Relaxed structures from a DFT study of Se on As's site in GaAs (F-43m)

They can include metastable forms and reference structures, such as a clean host or a free molecule. Learned potentials proposed many of the starting structures, and made any amorphous part.

A periodic cell (As26Ga27Se, charge +1), relaxed in r2SCAN:
54
Lattice="-8.502 0 8.502 0 8.502 8.502 -8.502 8.502 0" pbc="T T T"
Ga -5.665 2.831 2.833
Ga -2.83 5.666 2.844
Ga -0.055 2.904 2.891
Ga -5.605 8.446 2.895
As -4.249 4.247 4.248
As -7.097 7.078 4.256
As -9.918 9.906 4.254
Ga -2.832 2.84 5.667
Ga -11.336 5.677 5.666
Ga -5.654 5.665 5.667
Ga -0.008 5.666 5.668
Ga -8.493 8.509 5.68
Ga -2.83 8.483 5.668
Ga -5.667 11.333 5.688
As -7.108 4.261 7.073
As -9.922 7.095 7.08
As -4.251 7.084 7.089
As -12.747 9.907 7.081
As -7.08 9.92 7.094
As -9.914 12.748 7.087
Ga -5.611 2.902 8.442
Ga -0.057 8.449 8.44
Ga -8.502 5.691 8.499
Ga -2.831 5.666 8.492
Ga -11.323 8.51 8.508
Ga -5.666 8.5 8.503
Ga -8.501 11.334 8.501
Ga -2.853 11.335 8.5
Ga -5.673 14.156 8.508
As -9.926 4.26 9.893
As -12.745 7.078 9.904
As -7.082 7.09 9.918
Se -15.582 9.904 9.921
As -9.909 9.92 9.921
As -4.255 9.92 9.916
As -7.081 12.742 9.919
As -12.74 12.76 9.941
As -9.919 15.581 9.934
Ga -5.665 5.687 11.335
Ga -8.498 8.501 11.332
Ga -2.843 8.509 11.328
Ga -11.316 11.333 11.334
Ga -8.492 14.154 11.328
As -9.91 7.085 12.748
As -7.084 9.92 12.744
As -12.739 9.94 12.765
As -15.559 12.761 12.763
As -9.92 12.765 12.753
As -12.747 15.597 12.754
Ga -8.501 11.335 14.146
Ga -5.671 8.509 14.156
As -9.926 9.943 15.575
As -12.749 12.765 15.584
As -15.567 15.581 15.582

A periodic cell (As26Ga27Se, charge -1), relaxed in r2SCAN:
54
Lattice="-8.502 0 8.502 0 8.502 8.502 -8.502 8.502 0" pbc="T T T"
Ga -5.659 2.869 2.841
Ga -11.341 8.507 2.87
As -7.081 7.103 4.234
As -9.899 9.944 4.246
As -4.227 4.282 4.269
Ga -8.501 2.843 5.671
Ga -11.328 5.659 5.671
Ga -5.65 5.705 5.688
Ga -14.132 8.506 5.662
Ga -8.49 8.519 5.663
Ga -11.307 11.361 5.693
As -7.079 4.257 7.088
As -9.916 7.1 7.084
As -4.237 7.099 7.118
As -12.755 9.944 7.101
As -7.073 9.932 7.091
As -9.903 12.789 7.098
Ga -0.841 7.618 7.661
Ga -11.33 2.844 8.499
Ga -8.496 5.679 8.503
Ga -11.336 8.52 8.51
Ga -5.663 8.512 8.511
Ga -14.182 11.342 8.529
Ga -8.503 11.353 8.497
Ga -11.334 14.171 8.561
Se -15.676 9.829 9.825
As -9.911 4.256 9.922
As -12.766 7.106 9.918
As -7.077 7.095 9.923
As -9.909 9.933 9.926
As -4.246 9.934 9.942
As -12.781 12.726 9.947
As -7.082 12.777 9.918
As -9.967 15.595 10
Ga -11.311 5.706 11.348
Ga -14.165 8.548 11.337
Ga -8.489 8.513 11.337
Ga -16.972 11.341 11.32
Ga -14.158 14.17 11.345
Ga -8.526 14.182 11.328
Ga -11.345 11.328 11.355
As -15.556 12.727 12.722
As -9.882 7.099 12.761
As -12.725 9.894 12.78
As -7.059 9.933 12.756
As -9.905 12.745 12.755
As -12.732 15.602 12.772
Ga -11.257 8.526 14.243
Ga -14.148 11.329 14.158
Ga -16.943 14.174 14.17
As -15.505 15.596 15.539
As -9.859 10 15.645
As -12.745 12.746 15.596
Ga -14.173 14.183 16.976

A periodic cell (As26Ga27Se, atomic moments summing to 0.6 μB), relaxed in r2SCAN:
54
Lattice="-8.502 0 8.502 0 8.502 8.502 -8.502 8.502 0" pbc="T T T"
Ga -2.834 5.659 2.838
Ga -0.053 2.856 2.887
Ga -5.622 8.433 2.876
As -4.249 4.243 4.249
As -7.1 7.067 4.253
As -9.938 9.907 4.25
Ga -5.659 5.657 5.666
Ga -0.003 5.661 5.665
Ga -8.511 8.496 5.663
Ga -2.838 8.492 5.661
Ga -11.332 11.325 5.667
Ga -5.68 11.337 5.663
As -7.097 4.251 7.074
As -9.924 7.079 7.075
As -4.255 7.084 7.083
As -12.751 9.909 7.062
As -7.095 9.918 7.07
As -9.925 12.755 7.076
Ga -5.612 2.856 8.447
Ga -8.506 5.666 8.495
Ga -0.048 8.428 8.452
Ga -11.337 8.498 8.487
Ga -5.677 8.503 8.488
Ga -8.512 11.332 8.487
Ga -2.847 11.329 8.503
Ga -11.335 14.163 8.497
Ga -5.675 14.151 8.498
As -9.927 4.252 9.905
As -12.748 7.069 9.897
As -7.097 7.092 9.904
Se -15.594 9.894 9.909
As -9.93 9.919 9.902
As -4.263 9.916 9.913
As -7.092 12.74 9.908
As -12.762 12.762 9.916
As -9.931 15.576 9.925
Ga -5.678 5.681 11.322
Ga -8.513 8.504 11.323
Ga -2.849 8.499 11.329
Ga -11.337 11.336 11.319
Ga -5.668 11.335 11.333
Ga -8.502 14.15 11.326
As -9.918 7.085 12.746
As -12.755 9.929 12.747
As -7.089 9.915 12.738
As -9.925 12.748 12.745
As -15.585 12.762 12.741
As -12.758 15.583 12.745
Ga -5.672 8.5 14.152
Ga -8.499 11.329 14.153
Ga -11.34 14.165 14.162
As -9.925 9.926 15.578
As -12.756 12.748 15.578
As -15.579 15.576 15.571

A periodic cell (As63Ga64Se, charge +1), relaxed in r2SCAN:
128
Lattice="-11.336 0 11.336 0 11.336 11.336 -11.336 11.336 0" pbc="T T T"
Ga -5.672 5.669 0.002
Ga -5.675 2.839 2.837
Ga -8.498 5.663 2.838
Ga -2.841 5.676 2.844
Ga -5.663 8.497 2.844
Ga -0.065 2.905 2.898
Ga -8.438 11.277 2.899
As -4.253 4.253 4.251
As -7.084 7.084 4.252
As -9.934 9.915 4.257
As -12.758 12.741 4.256
Ga -5.67 0.004 5.666
Ga -8.499 2.839 5.661
Ga -2.841 2.844 5.674
Ga -11.334 5.669 5.664
Ga -5.666 5.67 5.67
Ga -0.01 5.677 5.675
Ga -14.17 8.507 5.667
Ga -8.492 8.497 5.674
Ga -2.837 8.499 5.671
Ga -11.332 11.342 5.686
Ga -5.661 11.326 5.675
Ga -8.504 14.169 5.689
As -7.085 4.253 7.083
As -9.922 7.088 7.084
As -4.251 7.084 7.086
As -12.754 9.922 7.086
As -7.084 9.919 7.088
As -15.587 12.753 7.085
As -9.919 12.755 7.098
As -12.753 15.588 7.087
Ga -5.662 2.844 8.496
Ga -14.172 5.673 8.5
Ga -8.493 5.676 8.495
Ga -2.836 5.669 8.501
Ga -17.006 8.506 8.502
Ga -11.334 8.507 8.502
Ga -5.666 8.499 8.5
Ga -0.01 8.497 8.496
Ga -14.169 11.34 8.504
Ga -8.498 11.334 8.508
Ga -2.841 11.326 8.495
Ga -11.34 14.175 8.509
Ga -5.671 14.169 8.504
Ga -8.505 17.004 8.505
As -9.939 4.261 9.91
As -12.757 7.092 9.916
As -7.085 7.088 9.919
As -15.587 9.922 9.919
As -9.92 9.922 9.919
As -4.253 9.919 9.918
As -18.416 12.741 9.914
As -12.753 12.754 9.92
As -7.086 12.756 9.92
As -15.586 15.588 9.919
As -9.918 15.588 9.92
As -12.754 18.42 9.919
Ga -8.439 2.905 11.271
Ga -11.336 5.691 11.337
Ga -5.661 5.676 11.327
Ga -14.17 8.507 11.338
Ga -8.499 8.509 11.333
Ga -2.84 8.497 11.326
Ga -16.988 11.342 11.34
Ga -11.335 11.338 11.337
Ga -5.674 11.334 11.332
Ga -0.066 11.278 11.27
Ga -14.164 14.175 11.333
Ga -8.504 14.17 11.338
Ga -2.856 14.17 11.337
Ga -11.34 16.999 11.332
Ga -8.506 19.822 11.34
As -12.762 4.261 12.734
As -18.416 9.915 12.739
As -15.589 7.088 12.75
As -9.919 7.098 12.753
As -12.753 9.922 12.753
As -7.086 9.922 12.753
Se -21.255 12.75 12.753
As -15.576 12.755 12.753
As -9.919 12.754 12.753
As -4.263 12.756 12.753
As -18.414 15.596 12.771
As -12.752 15.588 12.755
As -7.086 15.588 12.752
As -15.586 18.424 12.756
As -9.919 18.411 12.753
As -12.758 21.251 12.767
Ga -8.505 5.69 14.168
Ga -11.34 8.509 14.173
Ga -5.669 8.507 14.168
Ga -14.165 11.334 14.174
Ga -8.504 11.338 14.169
Ga -2.851 11.342 14.166
Ga -16.984 14.169 14.168
Ga -11.335 14.169 14.168
Ga -14.168 17.004 14.168
Ga -11.332 19.822 14.166
As -12.753 7.089 15.587
As -15.585 9.919 15.588
As -9.919 9.922 15.586
As -18.413 12.773 15.596
As -12.753 12.756 15.586
As -7.086 12.754 15.586
As -21.238 15.597 15.596
As -15.586 15.593 15.59
As -9.921 15.588 15.586
As -18.419 18.427 15.589
As -12.755 18.423 15.588
As -15.588 21.258 15.587
Ga -8.505 8.507 17.003
Ga -11.341 11.334 16.998
Ga -14.169 14.169 17.001
Ga -17.004 17.009 17.005
As -12.754 9.919 18.419
As -15.587 12.758 18.421
As -9.92 12.756 18.409
As -18.419 15.593 18.424
As -12.757 15.594 18.418
As -21.252 18.424 18.422
As -15.588 18.428 18.42
As -18.421 21.258 18.42
Ga -8.507 11.342 19.82
Ga -11.335 14.17 19.816
As -12.762 12.774 21.246
As -21.241 21.251 21.249
As -15.59 15.593 21.252
As -18.42 18.423 21.254

A periodic cell (As26Ga27Se, charge +1), relaxed in HSE06:
54
Lattice="-8.502 0 8.502 0 8.502 8.502 -8.502 8.502 0" pbc="T T T"
Ga -5.665 2.831 2.833
Ga -2.83 5.666 2.844
Ga -0.055 2.904 2.891
Ga -5.605 8.446 2.895
As -4.249 4.247 4.248
As -7.097 7.078 4.256
As -9.918 9.906 4.254
Ga -2.832 2.84 5.667
Ga -11.336 5.677 5.666
Ga -5.654 5.665 5.667
Ga -0.008 5.666 5.668
Ga -8.493 8.509 5.68
Ga -2.83 8.483 5.668
Ga -5.667 11.333 5.688
As -7.108 4.261 7.073
As -9.922 7.095 7.08
As -4.251 7.084 7.089
As -12.747 9.907 7.081
As -7.08 9.92 7.094
As -9.914 12.748 7.087
Ga -5.611 2.902 8.442
Ga -0.057 8.449 8.44
Ga -8.502 5.691 8.499
Ga -2.831 5.666 8.492
Ga -11.323 8.51 8.508
Ga -5.666 8.5 8.503
Ga -8.501 11.334 8.501
Ga -2.853 11.335 8.5
Ga -5.673 14.156 8.508
As -9.926 4.26 9.893
As -12.745 7.078 9.904
As -7.082 7.09 9.918
Se -15.582 9.904 9.921
As -9.909 9.92 9.921
As -4.255 9.92 9.916
As -7.081 12.742 9.919
As -12.74 12.76 9.941
As -9.919 15.581 9.934
Ga -5.665 5.687 11.335
Ga -8.498 8.501 11.332
Ga -2.843 8.509 11.328
Ga -11.316 11.333 11.334
Ga -8.492 14.154 11.328
As -9.91 7.085 12.748
As -7.084 9.92 12.744
As -12.739 9.94 12.765
As -15.559 12.761 12.763
As -9.92 12.765 12.753
As -12.747 15.597 12.754
Ga -8.501 11.335 14.146
Ga -5.671 8.509 14.156
As -9.926 9.943 15.575
As -12.749 12.765 15.584
As -15.567 15.581 15.582

A periodic cell (As26Ga27Se, net moment 1 μB), relaxed in HSE06:
54
Lattice="-8.502 0 8.502 0 8.502 8.502 -8.502 8.502 0" pbc="T T T"
Ga -5.666 2.833 2.833
Ga -2.836 5.658 2.832
Ga -0.058 2.84 2.895
Ga -5.628 8.441 2.87
As -7.098 7.073 4.249
As -4.248 4.246 4.251
As -9.941 9.912 4.255
Ga -5.665 5.657 5.665
Ga -0.005 5.663 5.664
Ga -8.514 8.501 5.659
Ga -2.837 8.49 5.661
Ga -11.335 11.318 5.665
Ga -5.685 11.338 5.658
As -7.087 4.247 7.083
As -9.924 7.08 7.075
As -4.255 7.081 7.08
As -12.746 9.913 7.058
As -7.094 9.917 7.074
As -9.928 12.753 7.071
Ga -5.602 2.84 8.443
Ga -8.507 5.664 8.494
Ga -2.832 5.663 8.494
Ga -0.044 8.434 8.457
Ga -11.341 8.502 8.484
Ga -5.675 8.502 8.49
Ga -8.513 11.336 8.487
Ga -2.84 11.335 8.502
Ga -5.675 14.156 8.494
As -9.919 4.247 9.914
As -12.751 7.074 9.9
As -7.093 7.086 9.907
Se -15.595 9.897 9.908
As -9.927 9.917 9.905
As -4.257 9.915 9.91
As -7.089 12.742 9.911
As -12.759 12.761 9.906
As -9.932 15.579 9.924
Ga -5.678 5.669 11.322
Ga -8.511 8.502 11.325
Ga -2.845 8.503 11.334
Ga -11.342 11.338 11.315
Ga -8.506 14.155 11.326
As -9.921 7.081 12.744
As -12.755 9.926 12.746
As -7.091 9.916 12.743
As -9.927 12.746 12.745
As -15.596 12.759 12.743
As -12.764 15.582 12.74
Ga -5.668 8.504 14.156
Ga -8.499 11.335 14.161
Ga -11.344 14.169 14.159
As -9.923 9.923 15.58
As -12.757 12.746 15.576
As -15.58 15.58 15.571

A periodic cell (As26Ga27Se, charge -1), relaxed in HSE06:
54
Lattice="-8.502 0 8.502 0 8.502 8.502 -8.502 8.502 0" pbc="T T T"
Ga -5.664 2.857 2.835
Ga -11.344 8.509 2.873
As -7.085 7.1 4.24
As -4.24 4.275 4.259
As -9.905 9.943 4.255
Ga -8.502 2.847 5.674
Ga -11.326 5.662 5.673
Ga -5.642 5.708 5.688
Ga -14.129 8.508 5.658
Ga -8.491 8.519 5.671
Ga -11.308 11.373 5.69
As -7.076 4.266 7.083
As -9.914 7.096 7.087
As -4.238 7.105 7.123
As -12.744 9.943 7.092
As -7.072 9.937 7.09
As -9.901 12.793 7.101
Ga -0.834 7.619 7.668
Ga -11.328 2.847 8.499
Ga -8.493 5.68 8.507
Ga -11.33 8.519 8.509
Ga -5.666 8.514 8.514
Ga -14.182 11.339 8.521
Ga -8.504 11.35 8.497
Ga -11.341 14.168 8.561
Se -15.674 9.836 9.827
As -9.915 4.265 9.924
As -12.759 7.1 9.916
As -7.07 7.091 9.928
As -9.911 9.937 9.928
As -4.24 9.935 9.932
As -12.782 12.717 9.946
As -7.083 12.774 9.916
As -9.966 15.592 10.006
Ga -14.167 8.539 11.335
Ga -8.483 8.516 11.333
Ga -16.979 11.341 11.321
Ga -14.157 14.164 11.347
Ga -8.524 14.178 11.332
Ga -11.312 5.706 11.358
Ga -11.34 11.332 11.36
As -15.556 12.72 12.725
As -9.877 7.107 12.758
As -12.734 9.901 12.77
As -7.068 9.935 12.762
As -9.906 12.751 12.76
As -12.735 15.594 12.768
Ga -11.268 8.52 14.231
Ga -14.142 11.333 14.163
Ga -16.946 14.172 14.162
As -15.5 15.592 15.539
As -9.871 9.994 15.633
As -12.74 12.753 15.597
Ga -14.169 14.179 16.978

A periodic cell (As26Ga27Se, charge +1), relaxed in DD-RSH-CAM:
54
Lattice="-8.502 0 8.502 0 8.502 8.502 -8.502 8.502 0" pbc="T T T"
Ga -5.665 2.831 2.833
Ga -2.83 5.666 2.844
Ga -0.055 2.904 2.891
Ga -5.605 8.446 2.895
As -4.249 4.247 4.248
As -7.097 7.078 4.256
As -9.918 9.906 4.254
Ga -2.832 2.84 5.667
Ga -11.336 5.677 5.666
Ga -5.654 5.665 5.667
Ga -0.008 5.666 5.668
Ga -8.493 8.509 5.68
Ga -2.83 8.483 5.668
Ga -5.667 11.333 5.688
As -7.108 4.261 7.073
As -9.922 7.095 7.08
As -4.251 7.084 7.089
As -12.747 9.907 7.081
As -7.08 9.92 7.094
As -9.914 12.748 7.087
Ga -5.611 2.902 8.442
Ga -0.057 8.449 8.44
Ga -8.502 5.691 8.499
Ga -2.831 5.666 8.492
Ga -11.323 8.51 8.508
Ga -5.666 8.5 8.503
Ga -8.501 11.334 8.501
Ga -2.853 11.335 8.5
Ga -5.673 14.156 8.508
As -9.926 4.26 9.893
As -12.745 7.078 9.904
As -7.082 7.09 9.918
Se -15.582 9.904 9.921
As -9.909 9.92 9.921
As -4.255 9.92 9.916
As -7.081 12.742 9.919
As -12.74 12.76 9.941
As -9.919 15.581 9.934
Ga -5.665 5.687 11.335
Ga -8.498 8.501 11.332
Ga -2.843 8.509 11.328
Ga -11.316 11.333 11.334
Ga -8.492 14.154 11.328
As -9.91 7.085 12.748
As -7.084 9.92 12.744
As -12.739 9.94 12.765
As -15.559 12.761 12.763
As -9.92 12.765 12.753
As -12.747 15.597 12.754
Ga -8.501 11.335 14.146
Ga -5.671 8.509 14.156
As -9.926 9.943 15.575
As -12.749 12.765 15.584
As -15.567 15.581 15.582

A periodic cell (As26Ga27Se, net moment 1 μB), relaxed in DD-RSH-CAM:
54
Lattice="-8.502 0 8.502 0 8.502 8.502 -8.502 8.502 0" pbc="T T T"
Ga -5.665 2.833 2.834
Ga -2.834 5.657 2.832
Ga -0.057 2.837 2.891
Ga -5.626 8.44 2.872
As -7.097 7.074 4.249
As -4.248 4.249 4.251
As -9.937 9.913 4.254
Ga -5.665 5.656 5.667
Ga -0.006 5.664 5.661
Ga -8.513 8.499 5.659
Ga -2.837 8.49 5.661
Ga -11.336 11.318 5.663
Ga -5.683 11.337 5.659
As -7.089 4.245 7.084
As -9.925 7.082 7.075
As -4.256 7.082 7.08
As -12.747 9.914 7.061
As -7.095 9.917 7.073
As -9.927 12.754 7.071
Ga -14.107 11.339 8.444
Ga -8.508 5.664 8.492
Ga -2.835 5.663 8.493
Ga -0.045 8.437 8.457
Ga -11.341 8.5 8.485
Ga -5.676 8.503 8.49
Ga -8.514 11.336 8.486
Ga -2.841 11.335 8.502
Ga -5.674 14.155 8.496
As -9.917 4.246 9.912
As -12.752 7.075 9.9
As -7.094 7.087 9.906
Se -15.593 9.893 9.91
As -9.928 9.918 9.905
As -4.258 9.916 9.91
As -7.089 12.741 9.911
As -12.76 12.758 9.907
As -9.929 15.579 9.925
Ga -5.678 5.67 11.322
Ga -8.511 8.503 11.324
Ga -2.845 8.504 11.333
Ga -11.341 11.338 11.316
Ga -8.504 14.154 11.327
As -9.921 7.083 12.743
As -12.755 9.928 12.747
As -7.091 9.917 12.743
As -9.927 12.746 12.744
As -15.595 12.756 12.742
As -12.762 15.583 12.742
Ga -5.669 8.505 14.156
Ga -8.5 11.335 14.16
Ga -11.343 14.168 14.16
As -9.924 9.925 15.579
As -12.758 12.747 15.576
As -15.58 15.58 15.574

A periodic cell (As26Ga27Se, charge -1), relaxed in DD-RSH-CAM:
54
Lattice="-8.502 0 8.502 0 8.502 8.502 -8.502 8.502 0" pbc="T T T"
Ga -5.662 2.858 2.837
Ga -11.344 8.516 2.874
As -7.081 7.104 4.236
As -4.238 4.276 4.261
As -9.899 9.949 4.252
Ga -8.498 2.846 5.674
Ga -11.325 5.66 5.674
Ga -5.642 5.71 5.689
Ga -14.127 8.515 5.659
Ga -8.491 8.519 5.669
Ga -11.306 11.372 5.692
As -7.073 4.264 7.085
As -9.914 7.097 7.087
As -4.235 7.106 7.125
As -12.747 9.949 7.098
As -7.072 9.938 7.088
As -9.901 12.799 7.101
Ga -0.828 7.623 7.674
Ga -11.328 2.846 8.503
Ga -8.494 5.678 8.506
Ga -11.331 8.519 8.509
Ga -5.668 8.513 8.513
Ga -14.198 11.325 8.532
Ga -8.507 11.35 8.494
Ga -11.34 14.169 8.566
Se -15.706 9.801 9.795
As -9.913 4.262 9.928
As -12.762 7.105 9.92
As -7.071 7.089 9.927
As -9.913 9.938 9.928
As -4.244 9.935 9.932
As -12.787 12.713 9.944
As -7.085 12.771 9.915
As -9.96 15.6 10.008
Ga -8.485 8.514 11.331
Ga -14.179 8.551 11.323
Ga -16.967 11.327 11.306
Ga -14.156 14.165 11.347
Ga -8.519 14.179 11.332
Ga -11.311 5.708 11.358
Ga -11.342 11.332 11.361
As -15.558 12.716 12.72
As -9.875 7.108 12.761
As -12.734 9.895 12.77
As -7.068 9.935 12.758
As -9.904 12.75 12.759
As -12.734 15.596 12.77
Ga -11.263 8.524 14.237
Ga -14.141 11.333 14.162
Ga -16.941 14.172 14.163
As -15.498 15.6 15.544
As -9.859 9.997 15.645
As -12.742 12.753 15.599
Ga -14.169 14.18 16.983
